Relaxed structures: CsF2

In CsF2, one Cs atom in 18 was replaced by K or Rb. All runs used one cell of 54 atoms, in which the atoms and the lattice relaxed.

CsF2 (I4/mmm), relaxed in HSE06:
{"group": "I4/mmm", "cell": {"a": 4.203, "c": 17.435}, "sites": [["Cs", "4e", 0, 0, 0.1576], ["F", "4e", 0, 0, 0.3251], ["F", "4e", 0, 0, 0.4584]]}

K substituting for Cs in CsF2 (I4/mmm), 1 in 18, relaxed in HSE06:
{"group": "I4mm", "cell": {"a": 12.531, "c": 17.441}, "sites": [["Cs", "2a", 0, 0, 0.1756], ["Cs", "8c", 0.166, 0.166, 0.6758], ["Cs", "8c", 0.1686, 0.1686, 0.9902], ["Cs", "8d", 0, 0.3305, 0.4895], ["Cs", "8d", 0, 0.333, 0.1755], ["F", "2a", 0, 0, 0.0062], ["F", "2a", 0, 0, 0.6573], ["F", "2a", 0, 0, 0.7938], ["F", "2a", 0, 0, 0.8771], ["F", "8c", 0.1554, 0.1554, 0.5076], ["F", "8c", 0.1606, 0.1606, 0.3771], ["F", "8c", 0.1638, 0.1638, 0.2943], ["F", "8c", 0.1675, 0.1675, 0.1558], ["F", "8d", 0, 0.3325, 0.007], ["F", "8d", 0, 0.3329, 0.8741], ["F", "8d", 0, 0.3331, 0.7908], ["F", "8d", 0, 0.3333, 0.6575], ["K", "2a", 0, 0, 0.5088]]}

K substituting for Cs in CsF2 (I4/mmm), 1 in 18, relaxed in PBEsol:
{"group": "I4mm", "cell": {"a": 12.255, "c": 16.011}, "sites": [["Cs", "2a", 0, 0, 0.5277], ["Cs", "8c", 0.1658, 0.1658, 0.0259], ["Cs", "8c", 0.1691, 0.1691, 0.3076], ["Cs", "8d", 0, 0.3317, 0.806], ["Cs", "8d", 0, 0.3326, 0.5261], ["F", "2a", 0, 0, 0.1164], ["F", "2a", 0, 0, 0.2213], ["F", "2a", 0, 0, 0.3464], ["F", "2a", 0, 0, 0.9857], ["F", "8c", 0.1556, 0.1556, 0.8459], ["F", "8c", 0.161, 0.161, 0.7194], ["F", "8c", 0.1653, 0.1653, 0.6147], ["F", "8c", 0.1681, 0.1681, 0.4849], ["F", "8d", 0, 0.3326, 0.2185], ["F", "8d", 0, 0.3328, 0.3466], ["F", "8d", 0, 0.3329, 0.1132], ["F", "8d", 0, 0.3334, 0.9854], ["K", "2a", 0, 0, 0.825]]}

K substituting for Cs in CsF2 (I4/mmm), 1 in 18, relaxed in r2SCAN:
{"group": "I4mm", "cell": {"a": 12.336, "c": 16.132}, "sites": [["Cs", "2a", 0, 0, 0.5277], ["Cs", "8c", 0.1657, 0.1657, 0.0261], ["Cs", "8c", 0.1695, 0.1695, 0.3073], ["Cs", "8d", 0, 0.332, 0.8058], ["Cs", "8d", 0, 0.3322, 0.5264], ["F", "2a", 0, 0, 0.1176], ["F", "2a", 0, 0, 0.2205], ["F", "2a", 0, 0, 0.3455], ["F", "2a", 0, 0, 0.9852], ["F", "8c", 0.1547, 0.1547, 0.8454], ["F", "8c", 0.1598, 0.1598, 0.7189], ["F", "8c", 0.1649, 0.1649, 0.6163], ["F", "8c", 0.1682, 0.1682, 0.485], ["F", "8d", 0, 0.3326, 0.2171], ["F", "8d", 0, 0.3328, 0.3462], ["F", "8d", 0, 0.333, 0.114], ["F", "8d", 0, 0.3336, 0.9858], ["K", "2a", 0, 0, 0.8256]]}

Rb substituting for Cs in CsF2 (I4/mmm), 1 in 18, relaxed in HSE06:
{"group": "I4mm", "cell": {"a": 12.565, "c": 17.454}, "sites": [["Cs", "2a", 0, 0, 0.1754], ["Cs", "8c", 0.1667, 0.1667, 0.6759], ["Cs", "8c", 0.1675, 0.1675, 0.9908], ["Cs", "8d", 0, 0.3322, 0.4902], ["Cs", "8d", 0, 0.3328, 0.1755], ["F", "2a", 0, 0, 0.0074], ["F", "2a", 0, 0, 0.6587], ["F", "2a", 0, 0, 0.793], ["F", "2a", 0, 0, 0.8759], ["F", "8c", 0.1608, 0.1608, 0.5077], ["F", "8c", 0.1631, 0.1631, 0.376], ["F", "8c", 0.1648, 0.1648, 0.2931], ["F", "8c", 0.1672, 0.1672, 0.1569], ["F", "8d", 0, 0.3329, 0.0076], ["F", "8d", 0, 0.3332, 0.8742], ["F", "8d", 0, 0.3332, 0.658], ["F", "8d", 0, 0.3333, 0.7911], ["Rb", "2a", 0, 0, 0.5012]]}

Rb substituting for Cs in CsF2 (I4/mmm), 1 in 18, relaxed in PBEsol:
{"group": "I4mm", "cell": {"a": 12.281, "c": 16.016}, "sites": [["Cs", "2a", 0, 0, 0.5265], ["Cs", "8c", 0.1661, 0.1661, 0.0259], ["Cs", "8c", 0.1681, 0.1681, 0.3075], ["Cs", "8d", 0, 0.3325, 0.8067], ["Cs", "8d", 0, 0.3329, 0.5262], ["F", "2a", 0, 0, 0.115], ["F", "2a", 0, 0, 0.22], ["F", "2a", 0, 0, 0.3465], ["F", "2a", 0, 0, 0.9858], ["F", "8c", 0.1609, 0.1609, 0.8465], ["F", "8c", 0.1629, 0.1629, 0.7194], ["F", "8c", 0.1653, 0.1653, 0.6145], ["F", "8c", 0.1674, 0.1674, 0.4855], ["F", "8d", 0, 0.333, 0.2188], ["F", "8d", 0, 0.333, 0.3469], ["F", "8d", 0, 0.3331, 0.1137], ["F", "8d", 0, 0.3335, 0.9859], ["Rb", "2a", 0, 0, 0.8155]]}

Rb substituting for Cs in CsF2 (I4/mmm), 1 in 18, relaxed in r2SCAN:
{"group": "I4mm", "cell": {"a": 12.364, "c": 16.135}, "sites": [["Cs", "2a", 0, 0, 0.1933], ["Cs", "8c", 0.166, 0.166, 0.6929], ["Cs", "8c", 0.1684, 0.1684, 0.9739], ["Cs", "8d", 0, 0.3326, 0.1932], ["Cs", "8d", 0, 0.3327, 0.4731], ["F", "2a", 0, 0, 0.0123], ["F", "2a", 0, 0, 0.6521], ["F", "2a", 0, 0, 0.7827], ["F", "2a", 0, 0, 0.8857], ["F", "8c", 0.1604, 0.1604, 0.5128], ["F", "8c", 0.1621, 0.1621, 0.3854], ["F", "8c", 0.165, 0.165, 0.2825], ["F", "8c", 0.1675, 0.1675, 0.1524], ["F", "8d", 0, 0.3329, 0.8843], ["F", "8d", 0, 0.333, 0.0132], ["F", "8d", 0, 0.3331, 0.7812], ["F", "8d", 0, 0.3335, 0.6529], ["Rb", "2a", 0, 0, 0.4825]]}
